Trigonal Ir2Ag3Cu11 from first principles

Ir2Ag3Cu11 was derived from Co2Ag3Cu11 (P3m1; itself made from Cu by substitution) by replacing Co by Ir.

LDA: plane-wave DFT (VASP), gave the structure
PET-OMat-S: machine-learned potential, relaxed for itself

Computing times, on virtual CPUs of a shared server
Method | k-points | One run
LDA (VASP) | 14×14×1 | 2.1 min on 8 CPUs
PET-OMat-S | n/a | under 1 s on 1 CPU
One run is the wall time to compute the 16-atom cell from scratch, at fixed geometry with those k-points, plus any analysis of its bands, orbitals and charges, which differs between methods.

The density of states is a broadened average over interpolated bands, and can be 20% or more from the value at the Fermi level itself.

The crystal is trigonal (P3m1). Its primitive cell in fractional coordinates:
a, b, c = 2.628, 2.628, 33.49 Å; α, β, γ = 90°, 90°, 120°
Ir 0 0 0.4894
Ir 0 0 0.8798
Cu 0 0 0.0176
Cu 0.3333 0.6667 0.0758
Cu 0 0 0.1342
Cu 0.6667 0.3333 0.1926
Cu 0 0 0.2509
Cu 0.3333 0.6667 0.3093
Cu 0 0 0.3676
Cu 0.6667 0.3333 0.4259
Cu 0.3333 0.6667 0.5525
Cu 0.6667 0.3333 0.6843
Cu 0 0 0.742
Ag 0 0 0.6183
Ag 0.3333 0.6667 0.8075
Ag 0.6667 0.3333 0.9521

At 0 K, PET-OMat-S finds no imaginary vibration at the zone centre. In LDA it is unstable against its elements.

Property | Method and value
Formation energy (eV/atom) | LDA gives 0.129, PET-OMat-S gives 0.117
Volume per atom (Å³) | LDA gives 12.52, PET-OMat-S gives 13.43
Bulk modulus (GPa) | PET-OMat-S gives 149
Density of states within 0.4 eV of E_F (states/eV per atom) | LDA gives 0.44

It has no band gap in LDA, and the states at the Fermi level are mainly Ir d and Cu d.